Trigonal Pb2MgSeTe2 from first principles

This crystal was built from Pb2ZnSeTe2 (P3m1; itself made from PbTe by substitution) by replacing Zn by Mg.

We optimised the atoms and lattice with plane-wave PBEsol in VASP, keeping the symmetry. For comparison we relaxed it with the machine-learned potential PET-MAD-S 1.6.

Computing times, on virtual CPUs of a shared server
Method | k-points | One run
PBEsol (VASP) | 10×10×4 | 2 min on 1 CPU
PET-MAD-S 1.6 | n/a | under 1 s on 1 CPU
One run is the wall time to compute the 6-atom cell from scratch, at fixed geometry with those k-points, plus any analysis of its bands, orbitals and charges, which differs between methods.

Spin-orbit coupling is left out of the properties listed below, though the crystal holds Pb and Te.

Property | PBEsol | PET-MAD-S 1.6
Band gap (eV) | 0.32 | n/a
Formation energy (eV/atom) | −0.581 | −0.740
Volume per atom (Å³) | 29.07 | 30.19
Bulk modulus (GPa) | n/a | 41
Harmonic-mean electron mass (m_e) | 0.236 | n/a
Harmonic-mean hole mass (m_e) | 0.19 | n/a

In PBEsol the gap is indirect; the valence edge is mainly Te p, Pb s and Se p; the conduction edge is mainly Pb p.

At 0 K, PET-MAD-S 1.6 finds no imaginary vibration in a supercell of 24 atoms.

The crystal is trigonal (P3m1). Its primitive cell in JSON:
{"lattice_angstrom": [[4.3293, 0.0, 0.0], [-2.1646, 3.7493, 0.0], [0.0, 0.0, 10.7454]], "species": ["Mg", "Se", "Te", "Te", "Pb", "Pb"], "fractional": [[0.0, 0.0, 0.5177], [0.6667, 0.3333, 0.6393], [0.0, 0.0, 0.9916], [0.3333, 0.6667, 0.3611], [0.3333, 0.6667, 0.8122], [0.6667, 0.3333, 0.1781]]}

Mg has 3 Se at 2.82 and 3 Te at 3.01 Å.